Orthorhombic ScAgSnS3 from first principles

The starting structure is a calculated one from the Open Quantum Materials Database.

Structure relaxed by PBEsol in our DFT code. Also run on that structure: the hybrid HSE06 (our DFT code) and r2SCAN (VASP). Relaxed separately: the machine-learned potential MACE-MPA-0.

Computing times, on virtual CPUs of a shared AMD EPYC server
Method | k-points | One run
PBEsol (our DFT code) | 7×7×3 | 40 s on 1 CPU
r2SCAN (VASP) | 7×7×3 | not given
HSE06 (our DFT code) | 4×4×2 | 49 s on 2 CPUs
HISS (our DFT code) | 4×4×2 | 52 s on 2 CPUs
MACE-MPA-0 | n/a | under 1 s on 1 CPU
One run is the wall time to compute the 12-atom cell from scratch, at fixed geometry with those k-points, plus any analysis of its bands, orbitals and charges, which differs between methods.

The formation energy's elemental references include the S8 molecule.

The crystal is orthorhombic (Cmcm). Its primitive cell in POSCAR format:
ScAgSnS3
1.0
1.8651 -6.8469 0
1.8651 6.8469 0
0 0 10.0885
S Sc Ag Sn
6 2 2 2
Direct
0.9564 0.0436 0.25
0.0436 0.9564 0.75
0.6275 0.3725 0.0178
0.3725 0.6275 0.9822
0.3725 0.6275 0.5178
0.6275 0.3725 0.4822
0 0 0
0 0 0.5
0.6557 0.3443 0.25
0.3443 0.6557 0.75
0.3213 0.6787 0.25
0.6787 0.3213 0.75

Sc has 6 S at 2.56 to 2.59 Å.

Band gap (eV): PBEsol gives 0.65, HSE06 gives 1.28, r2SCAN gives 0.87
Formation energy (eV/atom): PBEsol gives −0.983, MACE-MPA-0 gives −0.928
Volume per atom (Å³): PBEsol gives 21.47, MACE-MPA-0 gives 23.16
Bulk modulus (GPa): PBEsol gives 45, MACE-MPA-0 gives 34
Harmonic-mean electron mass (m_e): PBEsol gives 0.383, r2SCAN gives 0.409
Harmonic-mean hole mass (m_e): PBEsol gives 0.68, r2SCAN gives 0.73
Shear modulus (GPa): PBEsol gives 23, MACE-MPA-0 gives 15

In PBEsol the gap is indirect.

At 0 K, PBEsol finds it unstable, with imaginary vibration at the zone centre (down to 25i cm⁻¹).